Relaxed structures: Fe6Co4PtNi

The amount of Al in Fe6Co4PtNi was varied, by putting it in place of one Co atom (site 3 of 4) in cells of 24 and 12 atoms. In each cell the atoms and the lattice relaxed.

Fe6Co4PtNi (P4mm), spin-polarized, relaxed in PBEsol:
{"group": "P4mm", "cell": {"a": 2.732, "c": 18.323}, "sites": [["Co", "1b", 0.5, 0.5, 0.076], ["Co", "1b", 0.5, 0.5, 0.232], ["Co", "1b", 0.5, 0.5, 0.7606], ["Co", "1b", 0.5, 0.5, 0.9179], ["Fe", "1a", 0, 0, 0.1551], ["Fe", "1a", 0, 0, 0.3147], ["Fe", "1a", 0, 0, 0.5133], ["Fe", "1a", 0, 0, 0.6811], ["Fe", "1a", 0, 0, 0.839], ["Fe", "1a", 0, 0, 0.9969], ["Ni", "1b", 0.5, 0.5, 0.5996], ["Pt", "1b", 0.5, 0.5, 0.4139]]}

Fe6Co4PtNi (P4mm), spin-polarized, relaxed in HSE06:
{"group": "P4mm", "cell": {"a": 2.843, "c": 18.282}, "sites": [["Co", "1b", 0.5, 0.5, 0.077], ["Co", "1b", 0.5, 0.5, 0.2364], ["Co", "1b", 0.5, 0.5, 0.7598], ["Co", "1b", 0.5, 0.5, 0.9183], ["Fe", "1a", 0, 0, 0.1554], ["Fe", "1a", 0, 0, 0.3145], ["Fe", "1a", 0, 0, 0.51], ["Fe", "1a", 0, 0, 0.6807], ["Fe", "1a", 0, 0, 0.8393], ["Fe", "1a", 0, 0, 0.9973], ["Ni", "1b", 0.5, 0.5, 0.6049], ["Pt", "1b", 0.5, 0.5, 0.4064]]}

Al substituting for Co (site 3 of 4) in Fe6Co4PtNi (P4mm), 12.5% Al, spin-polarized, relaxed in r2SCAN:
24
Lattice="-2.7741 2.7741 0 -2.7741 -2.7741 0 2.7741 0 18.6723" pbc="T T T"
Fe -2.774 0 0.015
Fe 0 0 0.015
Co -1.387 -1.387 1.46
Co -1.387 1.387 1.458
Fe -2.774 0 2.919
Fe 0 0 2.919
Co -1.387 -1.387 4.365
Co -1.387 1.387 4.363
Fe -2.774 0 5.844
Fe 0 0 5.844
Pt -1.387 -1.387 7.632
Pt -1.387 1.387 7.632
Fe -2.774 0 9.479
Fe 0 0 9.479
Ni -1.387 -1.387 11.124
Ni -1.387 1.387 11.116
Fe -2.774 0 12.617
Fe 0 0 12.617
Al -1.387 -1.387 14.21
Co -1.387 1.387 14.227
Fe -2.774 0 15.795
Fe 0 0 15.795
Co -1.387 -1.387 17.227
Co -1.387 1.387 17.24

Al substituting for Co (site 3 of 4) in Fe6Co4PtNi (P4mm), 12.5% Al, spin-polarized, relaxed in PBEsol:
24
Lattice="-2.6862 2.6862 0 -2.6862 -2.6862 0 2.6862 0 19.0754" pbc="T T T"
Fe -2.686 0 0.015
Fe 0 0 0.015
Co -1.343 -1.343 1.496
Co -1.343 1.343 1.497
Fe -2.686 0 2.984
Fe 0 0 2.984
Co -1.343 -1.343 4.42
Co -1.343 1.343 4.419
Fe -2.686 0 5.984
Fe 0 0 5.984
Pt -1.343 -1.343 7.846
Pt -1.343 1.343 7.845
Fe -2.686 0 9.699
Fe 0 0 9.699
Ni -1.343 -1.343 11.325
Ni -1.343 1.343 11.321
Fe -2.686 0 12.891
Fe 0 0 12.891
Al -1.343 -1.343 14.503
Co -1.343 1.343 14.556
Fe -2.686 0 16.121
Fe 0 0 16.121
Co -1.343 -1.343 17.599
Co -1.343 1.343 17.613

Al substituting for Co (site 3 of 4) in Fe6Co4PtNi (P4mm), 25% Al, spin-polarized, relaxed in r2SCAN:
12
Lattice="2.7515 0 0 0 2.7515 0 0 0 19.1076" pbc="T T T"
Fe 0 0 0.073
Co 1.376 1.376 1.536
Fe 0 0 3.006
Co 1.376 1.376 4.46
Fe 0 0 5.963
Pt 1.376 1.376 7.776
Fe 0 0 9.639
Ni 1.376 1.376 11.258
Fe 0 0 12.834
Al 1.376 1.376 14.56
Fe 0 0 16.259
Co 1.376 1.376 17.729

Al substituting for Co (site 3 of 4) in Fe6Co4PtNi (P4mm), 25% Al, spin-polarized, relaxed in PBEsol:
12
Lattice="2.6931 0 0 0 2.6931 0 0 0 19.0876" pbc="T T T"
Fe 0 0 0.033
Co 1.347 1.347 1.502
Fe 0 0 2.988
Co 1.347 1.347 4.42
Fe 0 0 5.978
Pt 1.347 1.347 7.834
Fe 0 0 9.689
Ni 1.347 1.347 11.308
Fe 0 0 12.863
Al 1.347 1.347 14.533
Fe 0 0 16.171
Co 1.347 1.347 17.663

Al substituting for Co (site 3 of 4) in Fe6Co4PtNi (P4mm), 25% Al, spin-polarized, relaxed in HSE06:
12
Lattice="2.8467 0 0 0 2.8467 0 0 0 18.683" pbc="T T T"
Fe 0 0 0.057
Co 1.423 1.423 1.516
Fe 0 0 2.946
Co 1.423 1.423 4.429
Fe 0 0 5.858
Pt 1.423 1.423 7.529
Fe 0 0 9.42
Ni 1.423 1.423 11.097
Fe 0 0 12.513
Al 1.423 1.423 14.213
Fe 0 0 15.88
Co 1.423 1.423 17.299
